Relaxed structures: MgCd3S2Se2

Biaxial strain was applied to MgCd3S2Se2 in the (010) plane. Positive strain is tensile. Indices refer to the conventional cell of the ordered crystal (Amm2). On the tetragonal axes of the simpler crystal in which Mg and Cd aren't told apart, (010) is of the type {100}. The atoms and the rest of the lattice relaxed, so that the only stress is the imposed one.

MgCd3S2Se2 (Amm2), -2.4% biaxial strain in the (010) plane, relaxed in PBEsol (GPAW):
{"group": "Amm2", "cell": {"a": 4.086, "b": 8.566, "c": 11.501}, "sites": [["Cd", "2a", 0, 0, 0.991], ["Cd", "4e", 0.5, 0.2468, 0.7536], ["Mg", "2a", 0, 0, 0.4901], ["S", "4d", 0, 0.2465, 0.3805], ["Se", "2b", 0.5, 0, 0.1291], ["Se", "2b", 0.5, 0, 0.6217]]}

MgCd3S2Se2 (Amm2), -1.2% biaxial strain in the (010) plane, relaxed in PBEsol (GPAW):
{"group": "Amm2", "cell": {"a": 4.136, "b": 8.456, "c": 11.643}, "sites": [["Cd", "2a", 0, 0, 0.9923], ["Cd", "4e", 0.5, 0.2473, 0.755], ["Mg", "2a", 0, 0, 0.492], ["S", "4d", 0, 0.246, 0.3788], ["Se", "2b", 0.5, 0, 0.1271], ["Se", "2b", 0.5, 0, 0.621]]}

MgCd3S2Se2 (Amm2), +1.2% biaxial strain in the (010) plane, relaxed in PBEsol (GPAW):
{"group": "Amm2", "cell": {"a": 4.236, "b": 8.253, "c": 11.925}, "sites": [["Cd", "2a", 0, 0, 0.995], ["Cd", "4e", 0.5, 0.2477, 0.7574], ["Mg", "2a", 0, 0, 0.4948], ["S", "4d", 0, 0.2456, 0.376], ["Se", "2b", 0.5, 0, 0.1241], ["Se", "2b", 0.5, 0, 0.6193]]}

MgCd3S2Se2 (Amm2), +2.4% biaxial strain in the (010) plane, relaxed in PBEsol (GPAW):
{"group": "Amm2", "cell": {"a": 4.286, "b": 8.161, "c": 12.067}, "sites": [["Cd", "2a", 0, 0, 0.9962], ["Cd", "4e", 0.5, 0.2478, 0.7584], ["Mg", "2a", 0, 0, 0.4958], ["S", "4d", 0, 0.2456, 0.3748], ["Se", "2b", 0.5, 0, 0.123], ["Se", "2b", 0.5, 0, 0.6185]]}

MgCd3S2Se2 (Amm2), +2.4% biaxial strain in the (010) plane, other dimensions held, relaxed in PBEsol (GPAW):
{"group": "Amm2", "cell": {"a": 4.286, "b": 8.352, "c": 12.067}, "sites": [["Cd", "2a", 0, 0, 0.995], ["Cd", "4e", 0.5, 0.2481, 0.7571], ["Mg", "2a", 0, 0, 0.4947], ["S", "4d", 0, 0.2459, 0.376], ["Se", "2b", 0.5, 0, 0.1241], ["Se", "2b", 0.5, 0, 0.6199]]}
